Relaxed structures: LaAlO3

Biaxial strain was applied to LaAlO3 in the (001) plane. Positive strain is tensile. The atoms and the rest of the lattice relaxed, so that the only stress is the imposed one.

LaAlO3 (Pm-3m), unstable to distortion according to a learned potential, relaxed in r2SCAN+D4 (VASP):
{"group": "Pm-3m", "cell": {"a": 3.774}, "sites": [["Al", "1a", 0, 0, 0], ["La", "1b", 0.5, 0.5, 0.5], ["O", "3d", 0, 0, 0.5]]}

LaAlO3 (Pm-3m), -0.8% biaxial strain in the (001) plane, relaxed in LDA (Quantum ESPRESSO):
{"group": "P4/mmm", "cell": {"a": 3.714, "c": 3.766}, "sites": [["Al", "1a", 0, 0, 0], ["La", "1d", 0.5, 0.5, 0.5], ["O", "1b", 0, 0, 0.5], ["O", "2f", 0, 0.5, 0]]}

LaAlO3 (Pm-3m), -0.8% biaxial strain in the (001) plane, relaxed in PBE (VASP):
{"group": "P4/mmm", "cell": {"a": 3.779, "c": 3.833}, "sites": [["Al", "1a", 0, 0, 0], ["La", "1d", 0.5, 0.5, 0.5], ["O", "1b", 0, 0, 0.5], ["O", "2f", 0, 0.5, 0]]}

LaAlO3 (Pm-3m), -0.8% biaxial strain in the (001) plane, relaxed in r2SCAN+D4 (VASP):
{"group": "P4/mmm", "cell": {"a": 3.744, "c": 3.798}, "sites": [["Al", "1a", 0, 0, 0], ["La", "1d", 0.5, 0.5, 0.5], ["O", "1b", 0, 0, 0.5], ["O", "2f", 0, 0.5, 0]]}

LaAlO3 (Pm-3m), -0.8% biaxial strain in the (001) plane, relaxed in PBEsol+D3(BJ) (SIESTA):
{"group": "P4/mmm", "cell": {"a": 3.725, "c": 3.775}, "sites": [["Al", "1a", 0, 0, 0], ["La", "1d", 0.5, 0.5, 0.5], ["O", "1b", 0, 0, 0.5], ["O", "2f", 0, 0.5, 0]]}

LaAlO3 (Pm-3m), +0.8% biaxial strain in the (001) plane, relaxed in LDA (Quantum ESPRESSO):
{"group": "P4/mmm", "cell": {"a": 3.774, "c": 3.723}, "sites": [["Al", "1a", 0, 0, 0], ["La", "1d", 0.5, 0.5, 0.5], ["O", "1b", 0, 0, 0.5], ["O", "2f", 0, 0.5, 0]]}

LaAlO3 (Pm-3m), +0.8% biaxial strain in the (001) plane, relaxed in PBE (VASP):
{"group": "P4/mmm", "cell": {"a": 3.84, "c": 3.787}, "sites": [["Al", "1a", 0, 0, 0], ["La", "1d", 0.5, 0.5, 0.5], ["O", "1b", 0, 0, 0.5], ["O", "2f", 0, 0.5, 0]]}

LaAlO3 (Pm-3m), +0.8% biaxial strain in the (001) plane, relaxed in r2SCAN+D4 (VASP):
{"group": "P4/mmm", "cell": {"a": 3.805, "c": 3.753}, "sites": [["Al", "1a", 0, 0, 0], ["La", "1d", 0.5, 0.5, 0.5], ["O", "1b", 0, 0, 0.5], ["O", "2f", 0, 0.5, 0]]}

LaAlO3 (Pm-3m), +0.8% biaxial strain in the (001) plane, relaxed in PBEsol+D3(BJ) (SIESTA):
{"group": "P4/mmm", "cell": {"a": 3.785, "c": 3.736}, "sites": [["Al", "1a", 0, 0, 0], ["La", "1d", 0.5, 0.5, 0.5], ["O", "1b", 0, 0, 0.5], ["O", "2f", 0, 0.5, 0]]}

LaAlO3 (Pm-3m), +1.6% biaxial strain in the (001) plane, relaxed in LDA (Quantum ESPRESSO):
{"group": "P4/mmm", "cell": {"a": 3.804, "c": 3.703}, "sites": [["Al", "1a", 0, 0, 0], ["La", "1d", 0.5, 0.5, 0.5], ["O", "1b", 0, 0, 0.5], ["O", "2f", 0, 0.5, 0]]}

LaAlO3 (Pm-3m), +1.6% biaxial strain in the (001) plane, relaxed in PBE (VASP):
{"group": "P4/mmm", "cell": {"a": 3.871, "c": 3.766}, "sites": [["Al", "1a", 0, 0, 0], ["La", "1d", 0.5, 0.5, 0.5], ["O", "1b", 0, 0, 0.5], ["O", "2f", 0, 0.5, 0]]}

LaAlO3 (Pm-3m), +1.6% biaxial strain in the (001) plane, relaxed in r2SCAN+D4 (VASP):
{"group": "P4/mmm", "cell": {"a": 3.835, "c": 3.732}, "sites": [["Al", "1a", 0, 0, 0], ["La", "1d", 0.5, 0.5, 0.5], ["O", "1b", 0, 0, 0.5], ["O", "2f", 0, 0.5, 0]]}

LaAlO3 (Pm-3m), +1.6% biaxial strain in the (001) plane, other dimensions held, relaxed in LDA (Quantum ESPRESSO):
{"group": "P4/mmm", "cell": {"a": 3.804, "c": 3.744}, "sites": [["Al", "1a", 0, 0, 0], ["La", "1d", 0.5, 0.5, 0.5], ["O", "1b", 0, 0, 0.5], ["O", "2f", 0, 0.5, 0]]}

LaAlO3 (Pm-3m), +1.6% biaxial strain in the (001) plane, other dimensions held, relaxed in PBE (VASP):
{"group": "P4/mmm", "cell": {"a": 3.871, "c": 3.81}, "sites": [["Al", "1a", 0, 0, 0], ["La", "1d", 0.5, 0.5, 0.5], ["O", "1b", 0, 0, 0.5], ["O", "2f", 0, 0.5, 0]]}

LaAlO3 (Pm-3m), +1.6% biaxial strain in the (001) plane, other dimensions held, relaxed in r2SCAN+D4 (VASP):
{"group": "P4/mmm", "cell": {"a": 3.835, "c": 3.775}, "sites": [["Al", "1a", 0, 0, 0], ["La", "1d", 0.5, 0.5, 0.5], ["O", "1b", 0, 0, 0.5], ["O", "2f", 0, 0.5, 0]]}

LaAlO3 (Pm-3m), +1.6% biaxial strain in the (001) plane, other dimensions held, relaxed in PBEsol+D3(BJ) (SIESTA):
{"group": "P4/mmm", "cell": {"a": 3.815, "c": 3.755}, "sites": [["Al", "1a", 0, 0, 0], ["La", "1d", 0.5, 0.5, 0.5], ["O", "1b", 0, 0, 0.5], ["O", "2f", 0, 0.5, 0]]}
